Relaxed structures: NbV6Mo2

The outermost plane of V on both faces of a (001) film of NbV6Mo2 was replaced by Ti, Cr or Ta. The film has 9 atoms in its cell. They relaxed, at the in-plane lattice that an earlier step gave it.

A (001) film of NbV6Mo2, about 9 Å thick (on the ordered crystal's own axes), relaxed in PBEsol:
9
Lattice="5.0053 -0.0003 0 -0.922 2.895 0 0 0 20.7074" pbc="T T F"
V 4.51 1.436 6.677
V 2.371 2.349 7.448
Mo 0.952 0.303 8.32
V 3.773 1.202 9.347
Nb 1.486 2.068 10.354
V 0.122 0.039 11.361
Mo 2.943 0.937 12.387
V 0.602 1.786 13.259
V 3.468 2.699 14.031

A (001) film of NbV6Mo2, about 9 Å thick (on the ordered crystal's own axes), with Ti for the outermost V, relaxed in PBEsol:
9
Lattice="5.0053 -0.0003 0 -0.922 2.895 0 0 0 20.3541" pbc="T T F"
Ti -0.383 1.472 6.353
V 2.341 2.34 7.311
Mo 0.986 0.314 8.166
V 3.803 1.211 9.125
Nb 1.486 2.068 10.177
V 0.092 0.029 11.23
Mo 2.909 0.926 12.188
V 0.632 1.796 13.043
Ti 3.356 2.663 14.001

A (001) film of NbV6Mo2, about 9 Å thick (on the ordered crystal's own axes), with Cr for the outermost V, relaxed in PBEsol:
9
Lattice="5.0053 -0.0003 0 -0.922 2.895 0 0 0 20.3541" pbc="T T F"
Cr 4.419 1.407 6.572
V 2.408 2.361 7.249
Mo 0.928 0.295 8.141
V 3.765 1.199 9.196
Nb 1.486 2.068 10.177
V 0.129 0.041 11.159
Mo 2.967 0.945 12.213
V 0.565 1.774 13.105
Cr 3.559 2.728 13.783

A (001) film of NbV6Mo2, about 9 Å thick (on the ordered crystal's own axes), with Ta for the outermost V, relaxed in PBEsol:
9
Lattice="5.0053 -0.0003 0 -0.922 2.895 0 0 0 20.3541" pbc="T T F"
Ta -0.451 1.451 6.304
V 2.325 2.335 7.264
Mo 0.975 0.31 8.168
V 3.788 1.206 9.137
Nb 1.486 2.068 10.177
V 0.107 0.034 11.217
Mo 2.92 0.93 12.186
V 0.647 1.8 13.09
Ta 3.424 2.685 14.05
